Relaxed structures: GeSi5N8

One point defect at a time was put into GeSi5N8: Si vacancy (site 1 of 2); Si vacancy (site 2 of 2). The perfect cell has 28 atoms. Its lattice was held, and the atoms relaxed.

GeSi5N8 (I-4), relaxed in PBE (GPAW):
{"group": "I-4", "cell": {"a": 6.558, "c": 6.605}, "sites": [["Ge", "2d", 0, 0.5, 0.75], ["N", "8g", 0.0332, 0.7802, 0.1542], ["N", "8g", 0.0344, 0.7281, 0.5873], ["Si", "2a", 0, 0, 0], ["Si", "8g", 0.1208, 0.2498, 0.3731]]}

A neutral Si vacancy (site 1 of 2) in GeSi5N8 (I-4), 28-atom cell, spin-polarized, relaxed in PBE (GPAW):
27
Lattice="-6.5576 0 0 0 -6.5576 0 0 0 6.6049" pbc="T T T"
Si -6.531 -6.534 0.037
N -3.016 -5.057 0.535
N -3.519 -1.452 0.525
Si -1.641 -4.075 0.827
Si -4.918 -2.457 0.834
N -0.275 -5.117 1.067
N -6.335 -1.417 1.067
Ge -3.333 -6.526 1.637
N -1.884 -3.075 2.226
N -4.774 -3.447 2.313
Si -5.781 -4.921 2.465
Si -0.836 -1.672 2.485
N -4.854 -6.361 2.612
N -1.849 -0.265 2.743
Si -3.274 -3.291 3.294
N -0.192 -4.816 3.936
N -6.426 -1.759 3.902
Si -1.635 -5.797 4.149
N -3.097 -4.784 4.263
N -3.314 -1.89 4.279
Ge -6.54 -3.249 4.939
N -1.392 -0.24 5.582
Si -2.447 -1.661 5.736
N -5.085 -6.304 5.758
Si -4.066 -4.926 5.758
N -4.999 -3.442 5.978
N -1.429 -3.04 6.078

A neutral Si vacancy (site 2 of 2) in GeSi5N8 (I-4), 28-atom cell, spin-polarized, relaxed in PBE (GPAW):
{"group": "P-4", "cell": {"a": 6.558, "c": 6.605}, "sites": [["Ge", "2g", 0, 0.5, 0.7552], ["N", "4h", 0.023, 0.7349, 0.5977], ["N", "4h", 0.0246, 0.747, 0.1591], ["N", "4h", 0.2277, 0.454, 0.9165], ["N", "4h", 0.2902, 0.4566, 0.3473], ["Si", "1d", 0.5, 0.5, 0.5], ["Si", "4h", 0.1225, 0.2485, 0.3734], ["Si", "4h", 0.2441, 0.6095, 0.1323]]}
